Tetragonal Ni2RhAl from first principles

This crystal was built from Pt2CuAl (P4/mmm) by replacing Cu by Rh, then replacing Pt by Ni.

Structure relaxed by r2SCAN in our DFT code. Relaxed separately: the hybrid HSE06 (our DFT code), PBEsol (our DFT code) and the machine-learned potential PET-OMat-S.

Computing times, on virtual CPUs of a shared AMD EPYC server
Method | k-points | One run
r2SCAN (our DFT code) | 10×10×10 | 47 s on 1 CPU
PBEsol (our DFT code) | 10×10×10 | 33 s on 1 CPU
r2SCAN+SOC (VASP) | 10×10×10 | not given
r2SCAN+rVV10 (our DFT code) | 10×10×10 | 69 s on 1 CPU
r2SCAN-L (VASP) | 10×10×10 | not given
HSE06 (our DFT code) | 8×8×8 | 49 s on 4 CPUs
HISS (our DFT code) | 8×8×8 | 62 s on 4 CPUs
RPA@PBEsol (VASP) | n/a | not given
PET-OMat-S | n/a | under 1 s on 1 CPU
PBEsol+DMFT (w2dynamics) | 16×16×16 | not given
One run is the wall time to compute the 4-atom cell from scratch, at fixed geometry with those k-points, plus any analysis of its bands, orbitals and charges, which differs between methods. The RPA's time for a cell covers about twenty starts of its program, on the primitive cell and several k-meshes, which count as one run. DMFT's k-points and times are for primitive cells, which can have fewer atoms, and one run covers its bands and all the iterations of its loop.

r2SCAN tends to overstate a metal's moments. The Fermi velocity is from interpolated bands, which at times puts it 10 to 20% too low. HSE06 tends to make a metal's bands too wide and its moments too large, so a GGA is often nearer to measurement. The density of states is a broadened average over interpolated bands, and can be 20% or more from the value at the Fermi level itself. The spins were started parallel, and another order may lie lower.

Property | Method and value
Formation energy (eV/atom) | r2SCAN gives −0.459, HSE06 gives −0.597, PBEsol gives −0.450, PET-OMat-S gives −0.457
Spin moment per atom (μB) | r2SCAN gives 0.30, HSE06 gives 0.39, PBEsol gives 0.14
Volume per atom (Å³) | r2SCAN gives 12.00, HSE06 gives 12.35, PBEsol gives 11.85, PET-OMat-S gives 12.25
Bulk modulus (GPa) | PBEsol gives 213, PET-OMat-S gives 190
Density of states at E_F (states/eV per atom) | r2SCAN gives 0.72, HSE06 gives 0.31, PBEsol gives 1.08
Shear modulus (GPa) | PBEsol gives 86, PET-OMat-S gives 70
Highest phonon at Γ (cm⁻¹) | r2SCAN gives 335, HSE06 gives 328, PBEsol gives 338, PET-OMat-S gives 327
Mean Fermi velocity (10⁵ m/s) | r2SCAN gives 3.6, PBEsol gives 2.9

It has no band gap in r2SCAN, and the states at the Fermi level are mainly Ni d and Rh d. It has none in HSE06 or HISS either. Dynamical mean-field theory (PBEsol+DMFT in w2dynamics; U = 8.5 eV and J = 0.93 eV on Ni d; U = 4.5 eV and J = 0.67 eV on Rh d) describes the paramagnet at 600 K. Such results depend on U and J. The paramagnet is a Fermi liquid. It has a mass enhancement of 1.7 and no large unscreened d moment.

At 0 K, r2SCAN finds no imaginary vibration at the zone centre. The RPA's numerical error is about 5 meV per atom in a crystal with a clear gap and 15 in one without (40 in a magnetic metal), or at times three times that, so it doesn't resolve smaller differences. Its formation energies count from magnetic elements whose own energies can be 0.1 to 0.2 eV per atom off. In RPA@PBEsol (VASP), at the r2SCAN geometry and so with some strain energy, this crystal's formation energy from the elements is −0.426 eV/atom.

The crystal is tetragonal, P4/mmm (No. 123), with a = 3.555 Å, c = 3.797 Å. Its sites are Al 1c (1/2, 1/2, 0); Rh 1a (0, 0, 0); Ni 2e (0, 1/2, 1/2).